Relaxed structures: LaFe4P12

In LaFe4P12, one P atom in 24 was replaced by S, As or Se. All runs used one cell of 34 atoms, in which the atoms and the lattice relaxed.

LaFe4P12 (Im-3), relaxed in PBE:
{"group": "Im-3", "cell": {"a": 7.827}, "sites": [["Fe", "8c", 0.25, 0.25, 0.25], ["La", "2a", 0, 0, 0], ["P", "24g", 0, 0.3531, 0.1523]]}

S substituting for P in LaFe4P12 (Im-3), 1 in 24, relaxed in PBE:
34
Lattice="-0.0053 0 7.8292 -7.8384 0 0.0053 0 -7.816 0" pbc="T T T"
P -0.018 -5.066 1.19
S -5.104 -3.908 1.204
P -2.65 -3.908 1.156
P -0.018 -2.75 1.19
Fe -1.974 -5.854 1.956
Fe -5.877 -5.849 1.962
Fe -5.877 -1.967 1.962
Fe -1.974 -1.962 1.956
P -3.921 -6.668 2.736
P -3.921 -1.148 2.736
P -6.643 0 2.755
P -1.191 0 2.756
P -6.69 -5.093 3.928
P -1.159 -5.098 3.922
La -3.904 -3.908 3.894
P -6.69 -2.723 3.928
P -1.159 -2.718 3.922
P -3.923 -6.661 5.114
P -3.923 -1.155 5.114
P -6.651 0 5.071
P -1.194 0 5.066
Fe -1.965 -5.863 5.873
Fe -5.881 -5.849 5.889
Fe -5.881 -1.967 5.889
Fe -1.965 -1.953 5.873
P -0.013 -5.061 6.641
P -5.108 -3.908 6.618
P -0.013 -2.755 6.641
P -2.741 -3.908 6.674
P -5.081 -6.649 7.827
P -2.773 -6.63 7.827
P -5.081 -1.167 7.827
P -2.773 -1.186 7.827
La -0.021 0 7.821

As substituting for P in LaFe4P12 (Im-3), 1 in 24, relaxed in PBE:
34
Lattice="-0.0019 0 7.8463 -7.842 0 0.0019 0 -7.8604 0" pbc="T T T"
P -2.773 -6.664 0.005
P -2.773 -1.196 0.005
La -0.011 0 0
As -5.115 -3.93 1.141
P 0 -5.095 1.195
P -2.648 -3.93 1.153
P 0 -2.766 1.195
Fe -5.906 -5.945 1.977
Fe -1.959 -5.899 1.964
Fe -1.959 -1.961 1.964
Fe -5.906 -1.915 1.977
P -3.926 -6.71 2.731
P -3.926 -1.15 2.731
P -6.673 0 2.791
P -1.199 0 2.779
P -6.687 -5.132 3.922
P -1.152 -5.13 3.927
La -3.892 -3.93 3.928
P -6.687 -2.729 3.922
P -1.152 -2.73 3.927
P -3.923 -6.707 5.122
P -3.923 -1.153 5.122
P -6.662 0 5.086
P -1.197 0 5.081
Fe -5.887 -5.9 5.88
Fe -1.962 -5.897 5.89
Fe -5.887 -1.96 5.88
Fe -1.962 -1.963 5.89
P -5.122 -3.93 6.615
P -7.842 -5.087 6.659
P -2.708 -3.93 6.688
P -7.842 -2.774 6.659
P -5.082 -6.677 7.844
P -5.082 -1.184 7.844

Se substituting for P in LaFe4P12 (Im-3), 1 in 24, relaxed in PBE:
34
Lattice="-0.007 0 7.8499 -7.8534 0 0.007 0 -7.8527 0" pbc="T T T"
P -0.019 -5.099 1.196
Se -5.106 -3.926 1.178
P -2.606 -3.926 1.16
P -0.019 -2.754 1.196
Fe -5.912 -5.924 1.983
Fe -1.975 -5.886 1.966
Fe -1.975 -1.967 1.966
Fe -5.912 -1.929 1.983
P -3.933 -6.703 2.748
P -3.933 -1.149 2.748
P -6.679 0 2.781
P -1.203 0 2.771
P -6.699 -5.119 3.936
P -1.158 -5.126 3.935
La -3.876 -3.926 3.924
P -6.699 -2.733 3.936
P -1.158 -2.727 3.935
P -3.932 -6.695 5.128
P -3.932 -1.158 5.128
P -6.674 0 5.093
P -1.202 0 5.085
Fe -5.897 -5.881 5.897
Fe -1.97 -5.89 5.892
Fe -5.897 -1.972 5.897
Fe -1.97 -1.962 5.892
P -5.126 -3.926 6.572
P -0.012 -5.085 6.662
P -2.728 -3.926 6.684
P -0.012 -2.767 6.662
P -5.1 -6.69 7.845
P -5.1 -1.162 7.845
La -0.03 0 7.847
P -2.783 -6.661 7.852
P -2.783 -1.192 7.852
